Relaxed structures: In2Ga2AlAs5

In In2Ga2AlAs5, one In atom in 6 (site 1 of 2) was replaced by Zn, Hg or Pb. All runs used one cell of 30 atoms, in which the atoms and the lattice relaxed.

In2Ga2AlAs5 (Cm), relaxed in PBEsol:
{"group": "Cm", "cell": {"a": 7.142, "b": 4.126, "c": 17.061, "beta": 98.02}, "sites": [["Al", "2a", 0.0986, 0.5, 0.7953], ["As", "2a", 0.0516, 0, 0.1545], ["As", "2a", 0.1465, 0.5, 0.9399], ["As", "2a", 0.2502, 0, 0.7504], ["As", "2a", 0.3528, 0.5, 0.5588], ["As", "2a", 0.4481, 0, 0.3443], ["Ga", "2a", 0.2015, 0, 0.6046], ["Ga", "2a", 0.4, 0, 0.1997], ["In", "2a", 0.3012, 0.5, 0.4034], ["In", "2a", 0.4996, 0.5, 0.999]]}

Zn substituting for In (site 1 of 2) in In2Ga2AlAs5 (Cm), 1 in 6, relaxed in PBEsol:
30
Lattice="0 -7.0923 -0.0002 -6.1503 3.5461 0.0001 0 -2.3645 -16.7665" pbc="T T T"
Zn 0 -2.367 -16.75
As 0 -2.364 -14.315
As -2.051 -5.909 -14.207
As -4.099 -2.363 -14.207
Ga -4.129 -4.744 -13.475
Ga 0 -4.698 -13.475
Ga -2.022 -1.198 -13.475
As -4.104 -4.727 -11.023
As 0 -4.728 -11.023
As -2.046 -1.181 -11.023
In 0 -7.093 -10.005
In -2.05 -3.547 -10.017
In -4.1 -0.001 -10.017
As 0 -7.089 -7.378
As -2.051 -3.545 -7.392
As -4.099 0.001 -7.392
Ga -2.054 -5.907 -6.605
Ga -4.096 -2.361 -6.605
Ga 0 -2.369 -6.608
As -2.057 -5.909 -4.153
As -4.094 -2.362 -4.153
As 0 -2.374 -4.155
Al -4.108 -4.727 -3.373
Al 0 -4.74 -3.373
Al -2.042 -1.181 -3.373
As 0 -4.877 -0.939
As -4.23 -4.651 -0.94
As -1.92 -1.105 -0.94
In -2.051 -3.547 -0.076
In -4.1 -0.001 -0.076

Hg substituting for In (site 1 of 2) in In2Ga2AlAs5 (Cm), 1 in 6, relaxed in PBEsol:
30
Lattice="0 -7.1172 0 -6.1705 3.5586 0 0 -2.3723 -16.9196" pbc="T T T"
Hg 0 -2.374 -16.824
As -2.057 -5.93 -14.318
As -4.114 -2.371 -14.318
As 0 -2.371 -14.268
Ga -4.117 -4.747 -13.538
Ga 0 -4.741 -13.538
Ga -2.054 -1.188 -13.538
As 0 -4.754 -11.091
As -4.105 -4.739 -11.091
As -2.066 -1.18 -11.091
In 0 -7.126 -10.095
In -2.049 -3.554 -10.094
In -4.121 0.004 -10.094
As 0 -7.117 -7.468
As -2.055 -3.556 -7.466
As -4.115 0.003 -7.466
Ga -2.056 -5.93 -6.696
Ga -4.114 -2.372 -6.696
Ga 0 -2.371 -6.69
As -2.053 -5.935 -4.239
As -4.117 -2.377 -4.239
As 0 -2.371 -4.235
Al -4.108 -4.75 -3.467
Al 0 -4.743 -3.466
Al -2.063 -1.192 -3.467
As 0 -4.783 -1.026
As -4.147 -4.723 -1.027
As -2.023 -1.164 -1.027
In -2.056 -3.558 -0.036
In -4.114 0 -0.036

Pb substituting for In (site 1 of 2) in In2Ga2AlAs5 (Cm), 1 in 6, relaxed in PBEsol:
30
Lattice="0 -7.1849 0.006 -6.2096 3.5925 -0.003 0 -2.3807 -16.9808" pbc="T T T"
In -2.068 -5.962 -16.96
In -4.142 -2.369 -16.963
As -2.069 -5.982 -14.329
As -4.141 -2.39 -14.332
As 0 -2.394 -14.212
Ga -4.122 -4.773 -13.545
Ga 0 -4.803 -13.54
Ga -2.088 -1.18 -13.548
As -4.129 -4.781 -11.104
As 0 -4.786 -11.098
As -2.08 -1.189 -11.107
In 0 -7.181 -10.125
In -2.066 -3.578 -10.113
In -4.143 0.014 -10.116
As 0 -7.186 -7.496
As -2.068 -3.591 -7.482
As -4.141 0.001 -7.485
Ga -2.065 -5.987 -6.742
Ga -4.145 -2.394 -6.745
Ga 0 -2.385 -6.739
As -2.064 -5.987 -4.263
As -4.146 -2.394 -4.266
As 0 -2.381 -4.262
Al -4.132 -4.787 -3.531
Al 0 -4.775 -3.532
Al -2.077 -1.194 -3.534
As -4.057 -4.828 -1.076
As 0 -4.698 -1.075
As -2.153 -1.235 -1.079
Pb 0 -7.18 -0.001
